Computed properties of CsSrICl2 (P4mm)

This crystal was built from CsSrBr3 (P1) by replacing Br by Cl, then replacing 33.3% of the Cl by I in an ordered pattern.

We optimised the atoms and lattice with plane-wave PBE in GPAW, keeping the symmetry. We then ran the hybrid HSE06@PBE (GPAW) and rSCAN (Quantum ESPRESSO) on the result. For comparison we relaxed it with the machine-learned potential PET-OMat-S+D3(BJ).

Computing times, on virtual CPUs of a shared server
Method | k-points | One run
PBE (GPAW) | 5×5×5 | 1.7 min on 2 CPUs
rSCAN (Quantum ESPRESSO) | 5×5×5 | not given
HSE06@PBE (GPAW) | 3×3×3 | 86 s on 2 CPUs
PET-OMat-S+D3(BJ) | n/a | under 1 s on 1 CPU
One run is the wall time to compute the 5-atom cell from scratch, at fixed geometry with those k-points, plus any analysis of its bands, orbitals and charges, which differs between methods.

Spin-orbit coupling is left out of the properties listed below, though the crystal holds I. The formation energy's elemental references include the I2 molecule.

The crystal is tetragonal (P4mm). Its primitive cell in POSCAR format:
CsSrICl2
1.0
-0.0011 -0.0021 -5.7048
0.0008 5.7048 -0.0021
6.7026 -0.0009 -0.0013
I Cl Sr Cs
1 2 1 1
Direct
0.512 0.502 0.9868
0.012 0.502 0.4517
0.512 0.002 0.4517
0.512 0.502 0.497
0.012 0.002 0.1129

Cs has 4 Cl at 3.65 and 4 I at 4.12 Å; Sr has 4 Cl at 2.87 and 2 I at 3.28 to 3.42 Å.

Band gap (eV): PBE gives 4.42, HSE06@PBE gives 5.36, rSCAN gives 4.93
Formation energy (eV/atom): PBE gives −2.169, PET-OMat-S+D3(BJ) gives −2.366
Volume per atom (Å³): PBE gives 43.63, PET-OMat-S+D3(BJ) gives 41.96
Harmonic-mean electron mass (m_e): PBE gives 0.393

In PBE the gap is direct; the valence edge is mainly I p. G0W0@LDA in the program ABINIT has no result, as it failed a test of convergence.

At 0 K, PET-OMat-S+D3(BJ) finds almost no stiffness against one strain.